Au4Sn2BiSb (P2)

This crystal was derived from Au4Sn2BiSb (Fmmm) by rearranging the Sn and Sb atoms into a pattern of space group P2.

How was it computed?
VASP relaxed the cell in PBEsol, with PBE PAW potentials (Sn_d, Sb, Au, Bi_d), a 450 eV cutoff, Gaussian smearing of 0.1 eV. A copy was also relaxed with the machine-learned potential PET-MAD-S 1.6.

Computing times, on virtual CPUs of a shared Intel Xeon server
Method | k-points | One run
PBEsol (VASP) | 5×5×4 | 3.4 min on 8 CPUs
r2SCAN (VASP) | 5×5×4 | 3 min on 12 CPUs
rMS-RPBEl (VASP) | 5×5×4 | 2.7 min on 12 CPUs
PET-MAD-S 1.6 | n/a | under 1 s on 1 CPU
One run is the wall time to compute the 16-atom cell from scratch, at fixed geometry with those k-points, plus any analysis of its bands, orbitals and charges, which differs between methods.

A machine-learned potential finds that this structure, once disturbed, distorts and gains at least 30 meV per atom. The density of states is a broadened average over interpolated bands, and can be 20% or more from the value at the Fermi level itself.

What does the calculation predict?
Property | Method and value
Formation energy (eV/atom) | PBEsol gives −0.081, PET-MAD-S 1.6 gives 0.007
Volume per atom (Å³) | PBEsol gives 23.14, PET-MAD-S 1.6 gives 23.79
Bulk modulus (GPa) | PET-MAD-S 1.6 gives 84
Density of states within 0.4 eV of E_F (states/eV per atom) | PBEsol gives 0.46

It has no band gap in PBEsol.

What is known of its stability?
At 0 K, PET-MAD-S 1.6 finds no imaginary vibration in a supercell of 32 atoms. In PBEsol another ordering, of space group F222, lies 4 meV/atom lower.

Where are the atoms?
The crystal is monoclinic (P2). Its primitive cell in extended XYZ format, in Å:
16
Lattice="-0.0001 -4.0366 -5.7289 -0.0001 -3.892 5.6302 -8.2231 0.0002 0" pbc="T T T"
Sn -6.171 -2.018 -2.864
Sn -2.063 -1.946 2.815
Sn -2.056 -2.018 -2.864
Sn -4.111 0 0
Sb -6.156 -1.946 2.815
Sb -0.005 -3.964 -0.049
Au -6.17 -5.94 -0.062
Au -2.054 -1.985 -0.006
Au -6.17 -1.988 -0.037
Au -2.054 -5.944 -0.092
Au -4.108 -3.932 2.86
Au -0.001 -4.008 -2.818
Au -4.108 -3.996 -2.959
Au -0.001 -3.921 2.72
Bi -0.001 0 0
Bi -4.108 -3.964 -0.049